Relaxed structures: Ni5InTe

One point defect at a time was put into Ni5InTe: Ni vacancy (12-fold site); Ni-on-Te antisite. The perfect cell has 28 atoms. Its lattice was held, and the atoms relaxed.

Ni5InTe (P4/mmm), relaxed in r2SCAN+rVV10:
{"group": "P4/mmm", "cell": {"a": 3.712, "c": 7.013}, "sites": [["In", "1c", 0.5, 0.5, 0], ["Ni", "1a", 0, 0, 0], ["Ni", "4i", 0, 0.5, 0.2593], ["Te", "1b", 0, 0, 0.5]]}

A neutral Ni vacancy (12-fold site) in Ni5InTe (P4/mmm), 28-atom cell, relaxed in r2SCAN:
{"group": "I4/mmm", "cell": {"a": 7.463, "c": 14.048}, "sites": [["In", "8h", 0.2413, 0.2413, 0], ["Ni", "2b", 0, 0, 0.5], ["Ni", "4c", 0, 0.5, 0], ["Ni", "16n", 0, 0.2489, 0.3723], ["Ni", "16n", 0, 0.2534, 0.1322], ["Te", "4d", 0, 0.5, 0.25], ["Te", "4e", 0, 0, 0.249]]}

A neutral Ni vacancy (12-fold site) in Ni5InTe (P4/mmm), 28-atom cell, relaxed in PBEsol:
{"group": "I4/mmm", "cell": {"a": 7.385, "c": 14.123}, "sites": [["In", "8h", 0.2403, 0.2403, 0], ["Ni", "2b", 0, 0, 0.5], ["Ni", "4c", 0, 0.5, 0], ["Ni", "16n", 0, 0.2491, 0.3725], ["Ni", "16n", 0, 0.2526, 0.1326], ["Te", "4d", 0, 0.5, 0.25], ["Te", "4e", 0, 0, 0.2499]]}

A neutral Ni vacancy (12-fold site) in Ni5InTe (P4/mmm), 28-atom cell, relaxed in r2SCAN+rVV10:
{"group": "I4/mmm", "cell": {"a": 7.424, "c": 14.026}, "sites": [["In", "8h", 0.2408, 0.2408, 0], ["Ni", "2b", 0, 0, 0.5], ["Ni", "4c", 0, 0.5, 0], ["Ni", "16n", 0, 0.249, 0.3724], ["Ni", "16n", 0, 0.253, 0.1323], ["Te", "4d", 0, 0.5, 0.25], ["Te", "4e", 0, 0, 0.2494]]}

A neutral Ni-on-Te antisite in Ni5InTe (P4/mmm), 28-atom cell, spin-polarized, relaxed in r2SCAN:
{"group": "I4/mmm", "cell": {"a": 7.463, "c": 14.048}, "sites": [["In", "8f", 0.25, 0.25, 0.25], ["Ni", "2a", 0, 0, 0], ["Ni", "4d", 0, 0.5, 0.25], ["Ni", "4e", 0, 0, 0.2466], ["Ni", "16n", 0, 0.2411, 0.116], ["Ni", "16n", 0, 0.2496, 0.3798], ["Te", "2b", 0, 0, 0.5], ["Te", "4c", 0, 0.5, 0]]}

A neutral Ni-on-Te antisite in Ni5InTe (P4/mmm), 28-atom cell, spin-polarized, relaxed in PBEsol:
{"group": "I4/mmm", "cell": {"a": 7.385, "c": 14.123}, "sites": [["In", "8f", 0.25, 0.25, 0.25], ["Ni", "2a", 0, 0, 0], ["Ni", "4d", 0, 0.5, 0.25], ["Ni", "4e", 0, 0, 0.2471], ["Ni", "16n", 0, 0.2419, 0.1155], ["Ni", "16n", 0, 0.2498, 0.38], ["Te", "2b", 0, 0, 0.5], ["Te", "4c", 0, 0.5, 0]]}

A neutral Ni-on-Te antisite in Ni5InTe (P4/mmm), 28-atom cell, spin-polarized, relaxed in r2SCAN+rVV10:
{"group": "I4/mmm", "cell": {"a": 7.424, "c": 14.026}, "sites": [["In", "8f", 0.25, 0.25, 0.25], ["Ni", "2a", 0, 0, 0], ["Ni", "4d", 0, 0.5, 0.25], ["Ni", "4e", 0, 0, 0.2467], ["Ni", "16n", 0, 0.2412, 0.1159], ["Ni", "16n", 0, 0.2496, 0.3798], ["Te", "2b", 0, 0, 0.5], ["Te", "4c", 0, 0.5, 0]]}
